Relaxed structures from a DFT study of Ag on Zn's site in ZnSe (F-43m)

They can include metastable forms and reference structures, such as a clean host or a free molecule. Learned potentials proposed many of the starting structures, and made any amorphous part.

A periodic cell (ZnSe), relaxed in r2SCAN:
{"group": "Cm", "cell": {"a": 6.94, "b": 4.007, "c": 4.007, "beta": 125.26}, "sites": [["Se", "2a", 0.2506, 0.5, 0.2508], ["Zn", "2a", 0.4994, 0.5, 0.9992]]}

A periodic cell (1 Ag, 27 Se and 26 Zn atoms, charge -1), relaxed in r2SCAN:
54
Lattice="-8.4998 0 8.4998 0 8.4998 8.4998 -8.4998 8.4998 0" pbc="T T T"
Se -4.249 4.245 4.25
Se -7.081 7.074 4.249
Se -9.919 9.913 4.245
Zn -5.67 5.673 5.672
Zn -8.5 8.505 5.655
Zn -11.33 11.334 5.669
Se -7.08 4.239 7.083
Se -9.915 7.079 7.084
Se -4.245 7.074 7.085
Se -12.754 9.913 7.08
Se -7.081 9.912 7.083
Se -9.917 12.748 7.082
Ag -8.505 0.067 8.496
Zn -8.501 5.659 8.5
Zn -11.344 8.505 8.499
Zn -5.655 8.505 8.5
Zn -14.163 11.339 8.525
Zn -8.499 11.347 8.499
Zn -11.329 14.171 8.527
Se -9.917 4.238 9.92
Se -12.751 7.074 9.918
Se -7.082 7.079 9.916
Se -9.916 9.912 9.918
Se -4.241 9.912 9.922
Se -12.746 12.748 9.92
Se -7.079 12.748 9.919
Se -15.495 9.995 10.006
Se -9.978 15.513 9.983
Zn -11.327 5.674 11.328
Zn -14.163 8.52 11.336
Zn -8.5 8.505 11.344
Zn -16.975 11.34 11.337
Zn -11.34 11.341 11.34
Zn -5.669 11.332 11.33
Zn -14.163 14.164 11.336
Zn -8.523 14.171 11.33
Zn -11.331 16.972 11.333
Se -9.917 12.748 12.747
Se -9.915 7.075 12.755
Se -12.749 9.913 12.75
Se -7.078 9.912 12.757
Se -15.579 12.749 12.754
Se -12.749 15.573 12.751
Zn -11.337 8.521 14.162
Zn -14.159 11.342 14.159
Zn -8.524 11.339 14.162
Zn -16.974 14.172 14.17
Zn -11.336 14.163 14.162
Zn -14.168 16.972 14.168
Se -10.006 9.998 15.493
Se -15.518 15.513 15.52
Se -12.752 12.749 15.581
Zn -11.338 11.34 16.975
Zn -14.17 14.173 16.974

A periodic cell (1 Ag, 27 Se and 26 Zn atoms, charge +1), relaxed in r2SCAN:
54
Lattice="-8.4998 0 8.4998 0 8.4998 8.4998 -8.4998 8.4998 0" pbc="T T T"
Zn -5.652 5.655 0.018
Zn -2.817 0.026 2.82
Zn -5.66 2.825 2.838
Zn -2.839 5.676 2.837
Zn -8.478 5.649 2.854
Se -7.073 7.074 4.248
Se -9.902 9.909 4.242
Se -4.25 4.231 4.251
Zn -0.02 5.652 5.647
Zn -5.681 0.027 5.678
Zn -2.839 2.827 5.661
Zn -8.513 2.869 5.663
Zn -11.329 5.689 5.67
Zn -5.661 5.676 5.664
Zn -8.492 8.502 5.663
Se -7.082 4.248 7.082
Se -9.914 7.087 7.087
Se -4.244 7.076 7.077
Se -12.759 9.909 7.095
Se -7.079 9.909 7.082
Se -9.921 12.724 7.079
Zn -11.333 2.868 8.489
Zn -5.667 2.868 8.51
Zn -8.499 5.678 8.498
Zn -2.847 5.656 8.482
Zn -11.339 8.504 8.507
Zn -5.662 8.503 8.493
Zn -8.499 11.331 8.5
Ag -8.5 16.994 8.502
Se -9.915 4.251 9.917
Se -12.753 7.075 9.924
Se -7.087 7.086 9.915
Se -9.919 9.909 9.918
Se -4.238 9.908 9.904
Se -7.075 12.723 9.922
Se -12.749 12.753 9.929
Se -15.517 9.979 9.989
Se -9.966 15.467 9.977
Zn -8.489 2.872 11.338
Zn -5.669 5.691 11.328
Zn -14.162 8.527 11.34
Zn -8.508 8.505 11.336
Zn -11.336 11.337 11.336
Se -9.923 7.075 12.752
Se -12.749 9.918 12.751
Se -7.094 9.91 12.759
Se -15.567 12.755 12.75
Se -9.93 12.753 12.751
Se -12.748 15.594 12.751
Zn -11.337 8.53 14.159
Zn -14.163 11.339 14.164
Se -9.98 9.977 15.515
Se -15.531 15.469 15.525
Se -12.747 12.754 15.573

A periodic cell (1 Ag, 27 Se and 26 Zn atoms, charge +1, atomic moments summing to 1.5 μB), relaxed in r2SCAN:
54
Lattice="-8.4998 0 8.4998 0 8.4998 8.4998 -8.4998 8.4998 0" pbc="T T T"
Zn -2.843 2.843 0.005
Zn -5.648 5.668 0.019
Zn -5.668 2.848 2.833
Zn -0.013 2.844 2.842
Zn -2.832 5.663 2.833
Zn -2.857 0.035 2.855
Zn -8.482 5.666 2.855
Zn -5.632 8.487 2.868
Se -4.248 4.243 4.251
Se -7.078 7.077 4.264
Se -9.915 9.914 4.259
Zn -5.645 0.035 5.641
Zn -2.861 8.495 5.638
Zn -8.496 2.844 5.656
Zn -2.833 2.849 5.667
Zn -11.325 5.672 5.674
Zn -5.667 5.662 5.668
Zn -8.498 8.505 5.673
Zn -5.669 11.336 5.671
Se -7.088 4.239 7.087
Se -9.915 7.078 7.085
Se -4.261 7.079 7.081
Se -12.741 9.912 7.085
Se -7.082 9.915 7.083
Se -9.911 12.751 7.088
Ag -8.5 0.023 8.5
Zn -5.659 2.843 8.484
Zn -8.5 5.674 8.5
Zn -2.848 5.673 8.478
Zn -11.327 8.505 8.502
Zn -5.672 8.507 8.499
Zn -8.498 11.337 8.501
Se -9.912 4.238 9.912
Se -12.736 7.077 9.92
Se -7.084 7.079 9.916
Se -9.916 9.915 9.917
Se -4.256 9.914 9.917
Se -12.748 12.745 9.921
Se -7.085 12.75 9.915
Se -15.487 9.954 10.014
Se -9.989 15.517 10
Zn -5.676 5.675 11.323
Zn -8.501 8.507 11.327
Zn -11.329 11.335 11.33
Se -9.918 7.079 12.739
Se -7.083 9.914 12.744
Se -9.922 12.746 12.748
Se -12.749 15.568 12.75
Se -12.749 9.926 12.75
Se -15.577 12.745 12.752
Zn -8.519 5.672 14.148
Se -10.006 9.959 15.491
Se -15.501 15.518 15.509
Se -12.75 12.746 15.578

A periodic cell (1 Ag, 27 Se and 26 Zn atoms, atomic moments summing to 0.8 μB), relaxed in r2SCAN:
54
Lattice="-8.4998 0 8.4998 0 8.4998 8.4998 -8.4998 8.4998 0" pbc="T T T"
Zn -5.65 5.654 0.008
Zn -2.815 0.014 2.821
Zn -5.657 2.824 2.835
Zn -8.482 5.65 2.846
Se -4.244 4.236 4.247
Se -7.071 7.074 4.248
Se -9.902 9.912 4.242
Zn -0.008 5.654 5.648
Zn -5.673 0.012 5.672
Zn -2.835 2.825 5.659
Zn -8.511 2.855 5.66
Zn -11.327 5.675 5.665
Zn -5.661 5.668 5.664
Zn -8.491 8.5 5.66
Se -7.077 4.245 7.08
Se -9.911 7.08 7.082
Se -4.243 7.075 7.076
Se -12.752 9.909 7.088
Se -7.074 9.911 7.077
Se -9.915 12.728 7.076
Ag -8.496 0.017 8.496
Zn -11.33 2.853 8.478
Zn -5.661 2.854 8.512
Zn -8.496 5.666 8.497
Zn -2.84 5.654 8.486
Zn -11.334 8.5 8.501
Zn -5.657 8.501 8.492
Zn -8.495 11.331 8.496
Se -9.912 4.244 9.915
Se -12.746 7.075 9.919
Se -7.08 7.081 9.913
Se -9.916 9.912 9.917
Se -4.236 9.91 9.907
Se -7.072 12.728 9.918
Se -12.743 12.752 9.921
Se -15.501 9.982 9.994
Se -9.965 15.477 9.974
Zn -8.476 2.857 11.333
Zn -11.329 5.669 11.328
Zn -5.664 5.677 11.328
Zn -14.155 8.518 11.338
Zn -8.501 8.501 11.333
Zn -11.335 11.336 11.336
Se -9.917 7.075 12.747
Se -12.746 9.916 12.748
Se -9.919 12.752 12.745
Se -12.743 15.588 12.747
Se -7.085 9.909 12.753
Se -15.569 12.753 12.751
Zn -11.336 8.519 14.154
Zn -14.156 11.337 14.159
Se -9.987 9.983 15.499
Se -15.523 15.478 15.521
Se -12.747 12.753 15.574

A periodic cell (1 Ag, 64 Se and 63 Zn atoms, charge -1), relaxed in r2SCAN:
128
Lattice="-11.333 0 11.333 0 11.333 11.333 -11.333 11.333 0" pbc="T T T"
Se -9.914 9.909 4.245
Se -12.752 12.748 4.244
Se -4.249 4.247 4.25
Se -7.082 7.08 4.25
Zn -11.333 11.333 5.649
Zn -5.666 5.666 5.667
Zn -8.505 8.505 5.661
Zn -16.999 11.331 5.667
Zn -14.16 14.16 5.66
Zn -11.331 17.001 5.668
Se -7.082 4.246 7.084
Se -9.913 7.078 7.083
Se -4.249 7.08 7.084
Se -12.748 9.914 7.081
Se -7.081 9.91 7.083
Se -15.583 12.748 7.083
Se -9.917 12.744 7.081
Se -12.751 15.581 7.082
Zn -8.506 5.659 8.507
Zn -11.335 8.496 8.497
Zn -5.66 8.505 8.507
Zn -14.169 11.33 8.497
Zn -8.496 11.334 8.497
Zn -17.006 14.159 8.506
Zn -11.33 14.169 8.497
Zn -14.16 17.005 8.506
Se -9.913 4.238 9.915
Se -12.747 7.076 9.919
Se -7.082 7.078 9.915
Se -15.584 9.914 9.918
Se -9.915 9.913 9.916
Se -4.243 9.909 9.916
Se -18.423 12.748 9.914
Se -12.749 12.747 9.916
Se -7.08 12.744 9.919
Se -15.584 15.581 9.915
Se -9.917 15.581 9.918
Se -12.751 18.419 9.915
Ag -11.337 0.04 11.331
Zn -11.333 5.647 11.333
Zn -14.169 8.496 11.331
Zn -8.497 8.496 11.335
Zn -17.017 11.333 11.333
Zn -11.333 11.333 11.333
Zn -5.647 11.333 11.334
Zn -14.169 14.169 11.335
Zn -8.496 14.169 11.331
Zn -16.998 17 11.335
Zn -11.333 17.016 11.333
Zn -5.668 17.001 11.331
Zn -19.827 14.169 11.36
Zn -14.166 19.83 11.362
Se -9.918 7.077 12.748
Se -7.08 9.914 12.749
Se -15.585 12.744 12.749
Se -12.748 15.582 12.749
Se -12.751 4.239 12.753
Se -15.583 7.078 12.752
Se -18.421 9.909 12.751
Se -12.749 9.913 12.75
Se -9.915 12.747 12.751
Se -4.242 12.747 12.754
Se -21.166 12.827 12.834
Se -18.398 15.598 12.754
Se -7.081 15.58 12.753
Se -15.597 18.398 12.754
Se -9.913 18.418 12.752
Se -12.817 21.176 12.819
Zn -14.16 5.659 14.16
Zn -17.005 8.505 14.16
Zn -11.331 8.496 14.169
Zn -14.169 11.334 14.17
Zn -8.497 11.33 14.169
Zn -19.827 11.354 14.172
Zn -22.639 14.17 14.172
Zn -17.003 14.168 14.169
Zn -11.335 14.169 14.17
Zn -5.66 14.159 14.16
Zn -19.83 16.996 14.169
Zn -14.168 17.003 14.169
Zn -8.505 17.005 14.16
Zn -16.996 19.83 14.169
Zn -11.359 19.83 14.167
Zn -14.166 22.634 14.168
Se -12.751 7.078 15.584
Se -15.584 9.91 15.585
Se -9.917 9.914 15.586
Se -18.399 12.75 15.6
Se -12.747 12.744 15.586
Se -7.082 12.748 15.584
Se -21.245 15.598 15.601
Se -15.582 15.58 15.583
Se -9.913 15.581 15.585
Se -18.415 18.413 15.584
Se -12.752 18.398 15.598
Se -15.599 21.243 15.6
Zn -14.16 8.505 17.005
Zn -17 11.335 17
Zn -11.332 11.333 17.018
Zn -19.83 14.168 16.996
Zn -14.169 14.168 17.003
Zn -8.505 14.159 17.006
Zn -16.999 16.999 17
Zn -11.335 17 16.998
Zn -19.83 19.83 17.003
Zn -14.168 19.829 16.996
Se -12.75 9.909 18.423
Se -15.599 12.75 18.4
Se -9.912 12.747 18.424
Se -18.416 15.58 18.417
Se -12.753 15.598 18.399
Se -21.245 18.398 18.402
Se -15.583 18.413 18.416
Se -18.399 21.243 18.4
Zn -14.172 11.354 19.827
Zn -16.996 14.168 19.83
Zn -11.359 14.17 19.827
Zn -19.83 17.003 19.83
Zn -14.169 16.996 19.83
Zn -22.638 19.831 19.833
Zn -17.003 19.829 19.83
Zn -19.832 22.634 19.833
Se -12.835 12.83 21.164
Se -15.6 15.598 21.246
Se -18.4 18.398 21.246
Se -21.181 21.177 21.182
Zn -14.172 14.171 22.64
Zn -19.832 19.831 22.638

A periodic cell (64 Se and 64 Zn atoms), relaxed in r2SCAN:
128
Lattice="-11.333 0 11.333 0 11.333 11.333 -11.333 11.333 0" pbc="T T T"
Zn 0 0.002 0
Zn -2.833 2.835 0
Zn -5.667 5.668 0
Zn -8.5 8.501 0
Zn -2.834 0.002 2.833
Zn -5.667 2.835 2.833
Zn 0 2.835 2.833
Zn -8.5 5.668 2.833
Zn -2.834 5.668 2.833
Zn -11.333 8.502 2.833
Zn -5.667 8.501 2.833
Zn -8.5 11.335 2.833
Se -9.916 9.915 4.25
Se -4.25 4.248 4.25
Se -7.083 7.082 4.25
Se -12.75 12.748 4.25
Zn -5.667 0.002 5.666
Zn -8.5 2.835 5.666
Zn -2.834 2.835 5.666
Zn -11.333 5.668 5.666
Zn -5.667 5.668 5.666
Zn 0 5.668 5.666
Zn -14.167 8.501 5.666
Zn -8.5 8.501 5.666
Zn -2.833 8.502 5.666
Zn -11.333 11.335 5.666
Zn -5.667 11.335 5.666
Zn -8.5 14.168 5.666
Se -7.083 4.248 7.083
Se -9.916 7.081 7.083
Se -4.25 7.081 7.083
Se -12.749 9.915 7.083
Se -7.083 9.915 7.084
Se -15.583 12.748 7.083
Se -9.916 12.748 7.083
Se -12.749 15.581 7.083
Zn -8.5 0.002 8.5
Zn -11.333 2.835 8.5
Zn -5.667 2.835 8.499
Zn -14.166 5.668 8.499
Zn -8.5 5.668 8.5
Zn -2.833 5.668 8.5
Zn -17 8.501 8.5
Zn -11.333 8.502 8.5
Zn -5.667 8.502 8.5
Zn 0 8.502 8.5
Zn -14.166 11.335 8.5
Zn -8.5 11.335 8.5
Zn -2.833 11.335 8.5
Zn -11.333 14.168 8.5
Zn -5.667 14.168 8.5
Zn -8.5 17.001 8.499
Se -9.916 4.248 9.917
Se -12.749 7.081 9.917
Se -7.083 7.081 9.917
Se -15.583 9.915 9.916
Se -9.916 9.915 9.917
Se -4.25 9.915 9.917
Se -18.416 12.748 9.917
Se -12.749 12.748 9.917
Se -7.083 12.748 9.917
Se -15.583 15.581 9.917
Se -9.916 15.581 9.917
Se -12.749 18.414 9.917
Zn -8.5 2.835 11.333
Zn -11.333 5.668 11.333
Zn -5.667 5.668 11.333
Zn -14.167 8.501 11.333
Zn -8.5 8.502 11.333
Zn -2.833 8.502 11.333
Zn -17 11.335 11.333
Zn -11.333 11.335 11.333
Zn -5.667 11.335 11.333
Zn -14.166 14.168 11.333
Zn -8.5 14.168 11.333
Zn -11.333 17.001 11.333
Se -12.749 4.248 12.75
Se -15.583 7.082 12.75
Se -9.916 7.081 12.75
Se -12.749 9.915 12.75
Se -7.083 9.915 12.75
Se -21.249 12.748 12.75
Se -15.583 12.748 12.75
Se -9.916 12.748 12.75
Se -12.749 15.581 12.75
Se -7.083 15.581 12.75
Se -9.916 18.415 12.75
Se -18.416 9.915 12.75
Se -4.25 12.748 12.75
Se -18.416 15.581 12.75
Se -15.583 18.414 12.75
Se -12.749 21.248 12.75
Zn -8.5 5.668 14.166
Zn -11.333 8.502 14.166
Zn -5.667 8.502 14.166
Zn -14.166 11.335 14.166
Zn -8.5 11.335 14.166
Zn -17 14.168 14.166
Zn -11.333 14.168 14.166
Zn -14.167 17.001 14.166
Se -12.749 7.081 15.583
Se -15.583 9.915 15.583
Se -9.916 9.915 15.583
Se -18.416 12.748 15.583
Se -12.749 12.748 15.583
Se -7.083 12.748 15.583
Se -21.249 15.581 15.583
Se -15.583 15.581 15.583
Se -9.916 15.581 15.583
Se -18.416 18.414 15.583
Se -12.749 18.414 15.583
Se -15.583 21.248 15.583
Zn -8.5 8.501 16.999
Zn -11.333 11.335 16.999
Zn -14.166 14.168 16.999
Zn -17 17.001 16.999
Se -12.749 9.915 18.417
Se -15.583 12.748 18.417
Se -9.916 12.748 18.416
Se -18.416 15.581 18.416
Se -12.749 15.581 18.416
Se -21.249 18.414 18.416
Se -15.583 18.414 18.416
Se -18.416 21.248 18.416
Se -12.749 12.748 21.25
Se -15.583 15.581 21.25
Se -18.416 18.414 21.25
Se -21.249 21.248 21.25

A periodic cell (1 Ag, 64 Se and 63 Zn atoms, atomic moments summing to 0.7 μB), relaxed in r2SCAN:
128
Lattice="-11.333 0 11.333 0 11.333 11.333 -11.333 11.333 0" pbc="T T T"
Zn -5.666 5.669 0.005
Zn -8.485 8.483 0.005
Zn -2.818 0.007 2.822
Zn -5.658 2.828 2.828
Zn -8.495 5.659 2.837
Zn -5.669 8.503 2.833
Zn -11.326 8.479 2.855
Se -4.247 4.244 4.248
Se -9.908 9.914 4.248
Se -12.738 12.752 4.24
Se -7.081 7.077 4.252
Zn -5.666 0.009 5.666
Zn -8.504 2.829 5.673
Zn -2.829 2.829 5.66
Zn -11.327 5.668 5.667
Zn -5.666 5.664 5.666
Zn -0.006 5.669 5.666
Zn -14.162 8.504 5.668
Zn -8.498 8.502 5.665
Zn -2.835 8.502 5.667
Zn -11.327 11.333 5.658
Zn -5.666 11.334 5.667
Se -7.084 4.244 7.085
Se -9.913 7.082 7.083
Se -4.251 7.077 7.082
Se -12.746 9.917 7.082
Se -7.08 9.912 7.082
Se -15.583 12.746 7.084
Se -9.913 12.748 7.081
Se -12.75 15.576 7.08
Zn -8.514 0.007 8.511
Zn -5.675 2.828 8.504
Zn -14.168 5.675 8.498
Zn -8.502 5.667 8.502
Zn -2.837 5.66 8.496
Zn -16.999 8.504 8.504
Zn -11.332 8.5 8.499
Zn -5.663 8.503 8.5
Zn -0.007 8.48 8.479
Zn -14.165 11.332 8.501
Zn -8.496 11.334 8.497
Zn -11.33 14.166 8.497
Se -9.916 4.25 9.917
Se -12.749 7.085 9.917
Se -7.082 7.082 9.915
Se -15.585 9.918 9.919
Se -9.915 9.916 9.916
Se -4.243 9.915 9.91
Se -12.749 12.749 9.917
Se -7.079 12.748 9.915
Se -18.428 12.75 9.927
Se -15.587 15.576 9.916
Se -9.914 15.582 9.915
Se -12.755 18.403 9.911
Ag -11.334 0.01 11.333
Zn -11.333 5.666 11.333
Zn -5.666 5.669 11.327
Zn -14.167 8.501 11.334
Zn -8.499 8.501 11.332
Zn -2.847 8.483 11.327
Zn -17.009 11.333 11.338
Zn -11.333 11.333 11.333
Zn -5.656 11.333 11.328
Zn -14.169 14.166 11.335
Zn -8.496 14.166 11.331
Zn -11.333 17.001 11.333
Zn -19.83 14.193 11.358
Se -12.749 4.25 12.75
Se -9.916 7.085 12.749
Se -7.08 9.918 12.747
Se -9.916 12.749 12.75
Se -4.236 12.75 12.74
Se -15.584 7.082 12.752
Se -18.422 9.915 12.757
Se -12.75 9.916 12.751
Se -15.586 12.748 12.752
Se -21.178 12.823 12.827
Se -18.399 15.603 12.759
Se -12.751 15.582 12.751
Se -7.078 15.576 12.751
Se -15.595 18.403 12.753
Se -9.91 18.402 12.756
Se -12.8 21.147 12.808
Zn -11.307 2.864 14.174
Zn -14.164 5.668 14.163
Zn -8.497 5.676 14.169
Zn -11.334 8.5 14.167
Zn -5.667 8.505 14.162
Zn -14.17 11.334 14.169
Zn -8.501 11.332 14.165
Zn -19.823 11.362 14.179
Zn -17.002 14.17 14.171
Zn -11.335 14.166 14.169
Zn -14.168 17 14.168
Se -12.752 7.082 15.584
Se -15.585 9.912 15.585
Se -9.918 9.917 15.585
Se -12.752 12.748 15.586
Se -7.082 12.746 15.582
Se -18.398 12.755 15.601
Se -21.239 15.605 15.602
Se -15.584 15.586 15.584
Se -9.914 15.576 15.587
Se -18.412 18.425 15.586
Se -12.753 18.401 15.598
Se -15.581 21.25 15.583
Zn -8.503 8.504 16.998
Zn -11.338 11.333 17.007
Zn -19.828 14.17 16.998
Zn -14.17 14.17 17.001
Zn -16.999 17.004 17
Se -12.757 9.914 18.419
Se -15.6 12.755 18.399
Se -9.926 12.751 18.426
Se -18.414 15.586 18.416
Se -12.759 15.605 18.398
Se -21.245 18.402 18.402
Se -15.585 18.424 18.414
Se -18.416 21.25 18.416
Zn -14.176 11.362 19.82
Zn -16.997 14.17 19.829
Zn -11.358 14.196 19.825
Zn -19.831 17.001 19.831
Se -12.821 12.823 21.172
Se -15.599 15.603 21.241
Se -18.403 18.403 21.247
Se -21.198 21.147 21.192
Zn -14.169 14.193 22.64

A periodic cell (ZnSe), relaxed in HSE06:
{"group": "Cm", "cell": {"a": 6.94, "b": 4.007, "c": 4.007, "beta": 125.26}, "sites": [["Se", "2a", 0.2506, 0.5, 0.2508], ["Zn", "2a", 0.4994, 0.5, 0.9992]]}

A periodic cell (1 Ag, 27 Se and 26 Zn atoms, charge -1), relaxed in HSE06:
54
Lattice="-8.4998 0 8.4998 0 8.4998 8.4998 -8.4998 8.4998 0" pbc="T T T"
Se -7.082 7.074 4.246
Se -9.92 9.912 4.244
Se -4.249 4.246 4.252
Zn -5.672 5.674 5.672
Zn -8.499 8.504 5.655
Zn -11.329 11.332 5.671
Se -7.079 4.238 7.083
Se -9.917 7.078 7.083
Se -4.242 7.073 7.085
Se -12.757 9.913 7.079
Se -7.08 9.913 7.084
Se -9.918 12.753 7.082
Ag -8.506 0.068 8.495
Zn -8.499 5.659 8.499
Zn -11.345 8.504 8.499
Zn -5.654 8.503 8.5
Zn -14.168 11.332 8.524
Zn -8.5 11.349 8.499
Zn -11.322 14.178 8.527
Se -9.916 4.24 9.92
Se -12.754 7.074 9.917
Se -7.081 7.078 9.919
Se -9.916 9.913 9.918
Se -4.242 9.911 9.923
Se -12.747 12.748 9.913
Se -7.079 12.752 9.919
Se -15.508 9.979 9.992
Se -9.958 15.529 9.964
Zn -11.328 5.674 11.328
Zn -14.166 8.518 11.333
Zn -8.5 8.504 11.345
Zn -16.977 11.332 11.331
Zn -11.34 11.343 11.341
Zn -5.67 11.332 11.329
Zn -14.16 14.162 11.339
Zn -8.523 14.176 11.324
Zn -11.322 16.972 11.323
Se -9.911 12.747 12.749
Se -9.915 7.073 12.756
Se -12.748 9.909 12.751
Se -7.076 9.912 12.758
Se -15.587 12.748 12.752
Se -12.748 15.586 12.75
Zn -11.333 8.518 14.166
Zn -14.158 11.343 14.158
Zn -8.521 11.333 14.167
Zn -16.974 14.178 14.176
Zn -11.339 14.162 14.159
Zn -14.176 16.972 14.176
Se -9.994 9.986 15.505
Se -15.537 15.531 15.54
Se -12.75 12.747 15.588
Zn -11.332 11.333 16.978
Zn -14.175 14.177 16.974

A periodic cell (1 Ag, 27 Se and 26 Zn atoms, net moment 1 μB), relaxed in HSE06:
54
Lattice="-8.4998 0 8.4998 0 8.4998 8.4998 -8.4998 8.4998 0" pbc="T T T"
Zn -5.65 5.647 0.022
Zn -2.817 0.026 2.819
Zn -5.658 2.82 2.839
Zn -8.476 5.645 2.855
Se -7.073 7.078 4.248
Se -9.903 9.914 4.242
Se -4.249 4.237 4.251
Zn -0.024 5.646 5.645
Zn -5.682 0.026 5.679
Zn -2.843 2.82 5.66
Zn -8.516 2.862 5.666
Zn -11.329 5.681 5.671
Zn -5.664 5.67 5.667
Zn -8.494 8.5 5.661
Se -7.08 4.251 7.083
Se -9.912 7.086 7.087
Se -4.243 7.079 7.075
Se -12.761 9.913 7.098
Se -7.079 9.91 7.082
Se -9.922 12.725 7.077
Ag -8.494 0.011 8.5
Zn -11.33 2.858 8.48
Zn -5.669 2.862 8.519
Zn -2.848 5.649 8.476
Zn -8.5 5.669 8.5
Zn -11.339 8.5 8.506
Zn -5.66 8.5 8.493
Zn -8.5 11.328 8.499
Se -9.918 4.25 9.919
Se -12.755 7.08 9.926
Se -7.084 7.086 9.914
Se -9.918 9.91 9.92
Se -4.237 9.913 9.905
Se -7.075 12.725 9.924
Se -12.743 12.759 9.925
Se -15.512 9.987 9.995
Se -9.953 15.478 9.961
Zn -8.485 2.865 11.335
Zn -11.335 5.672 11.332
Zn -5.669 5.682 11.329
Zn -14.16 8.526 11.342
Zn -8.506 8.5 11.338
Zn -11.336 11.337 11.337
Se -9.923 12.758 12.748
Se -9.925 7.078 12.753
Se -12.748 9.922 12.751
Se -7.094 9.914 12.758
Se -15.573 12.758 12.754
Se -12.747 15.598 12.751
Zn -11.337 8.527 14.159
Zn -14.162 11.337 14.163
Se -9.983 9.984 15.509
Se -15.541 15.476 15.538
Se -12.751 12.757 15.577

A periodic cell (1 Ag, 27 Se and 26 Zn atoms, charge +1, net moment 2 μB), relaxed in HSE06:
54
Lattice="-8.4998 0 8.4998 0 8.4998 8.4998 -8.4998 8.4998 0" pbc="T T T"
Zn -2.841 2.841 0.006
Zn -5.643 5.663 0.03
Zn -5.665 2.848 2.834
Zn -0.019 2.843 2.843
Zn -2.829 5.656 2.832
Zn -2.859 0.052 2.857
Zn -8.471 5.661 2.86
Zn -5.627 8.478 2.874
Se -4.249 4.247 4.252
Se -7.077 7.077 4.264
Se -9.911 9.914 4.262
Zn -5.644 0.052 5.639
Zn -0.03 5.668 5.643
Zn -2.864 8.49 5.635
Zn -8.497 2.842 5.656
Zn -2.834 2.85 5.665
Zn -11.318 5.675 5.682
Zn -5.668 5.657 5.671
Zn -8.495 8.502 5.676
Zn -5.674 11.329 5.677
Se -7.091 4.236 7.087
Se -9.91 7.083 7.089
Se -4.26 7.08 7.078
Se -12.737 9.914 7.087
Se -7.087 9.915 7.09
Se -9.912 12.753 7.087
Ag -8.502 0.039 8.498
Zn -5.659 2.841 8.477
Zn -8.5 5.67 8.499
Zn -2.852 5.67 8.467
Zn -11.324 8.502 8.504
Zn -5.674 8.503 8.496
Zn -8.498 11.339 8.501
Se -9.911 4.236 9.91
Se -12.735 7.077 9.923
Se -7.09 7.084 9.91
Se -9.91 9.914 9.912
Se -4.258 9.916 9.911
Se -12.748 12.746 9.925
Se -7.083 12.752 9.916
Se -15.493 9.939 10.01
Se -9.979 15.523 9.993
Zn -5.683 5.68 11.316
Zn -8.503 8.504 11.326
Zn -11.322 11.329 11.326
Se -9.922 7.08 12.739
Se -12.749 9.935 12.749
Se -7.088 9.918 12.741
Se -9.925 12.749 12.746
Se -15.573 12.747 12.751
Se -12.749 15.566 12.75
Se -9.998 9.944 15.498
Se -15.508 15.523 15.517
Se -12.752 12.748 15.575

A periodic cell (ZnSe), relaxed in DD-RSH-CAM:
{"group": "Cm", "cell": {"a": 6.94, "b": 4.007, "c": 4.007, "beta": 125.26}, "sites": [["Se", "2a", 0.2506, 0.5, 0.2508], ["Zn", "2a", 0.4994, 0.5, 0.9992]]}

A periodic cell (1 Ag, 27 Se and 26 Zn atoms, charge -1), relaxed in DD-RSH-CAM:
54
Lattice="-8.4998 0 8.4998 0 8.4998 8.4998 -8.4998 8.4998 0" pbc="T T T"
Se -7.081 7.074 4.247
Se -9.921 9.913 4.245
Se -4.249 4.247 4.252
Zn -5.671 5.672 5.672
Zn -8.499 8.503 5.655
Zn -11.33 11.332 5.67
Se -7.078 4.24 7.082
Se -9.917 7.079 7.083
Se -4.244 7.073 7.084
Se -12.756 9.914 7.078
Se -7.081 9.914 7.084
Se -9.919 12.752 7.081
Ag -8.506 0.068 8.495
Zn -8.499 5.658 8.499
Zn -11.345 8.504 8.499
Zn -5.654 8.503 8.5
Zn -14.169 11.33 8.521
Zn -8.5 11.348 8.499
Zn -11.321 14.178 8.524
Se -9.917 4.242 9.92
Se -12.753 7.074 9.917
Se -7.081 7.079 9.919
Se -9.916 9.914 9.918
Se -4.243 9.913 9.923
Se -12.746 12.749 9.91
Se -7.078 12.751 9.92
Se -15.508 9.978 9.992
Se -9.956 15.531 9.962
Zn -11.329 5.672 11.328
Zn -14.167 8.514 11.332
Zn -8.499 8.504 11.345
Zn -16.979 11.33 11.33
Zn -11.34 11.342 11.341
Zn -5.669 11.332 11.33
Zn -14.16 14.162 11.339
Zn -8.52 14.176 11.323
Zn -11.321 16.974 11.322
Se -9.909 12.748 12.749
Se -9.916 7.073 12.754
Se -12.748 9.908 12.751
Se -7.075 9.913 12.756
Se -15.59 12.749 12.752
Se -12.748 15.588 12.75
Zn -11.332 8.514 14.167
Zn -14.158 11.342 14.158
Zn -8.518 11.332 14.168
Zn -16.976 14.178 14.178
Zn -11.339 14.161 14.159
Zn -14.178 16.973 14.178
Se -9.994 9.986 15.505
Se -15.539 15.533 15.542
Se -12.75 12.748 15.591
Zn -11.331 11.332 16.981
Zn -14.176 14.177 16.977
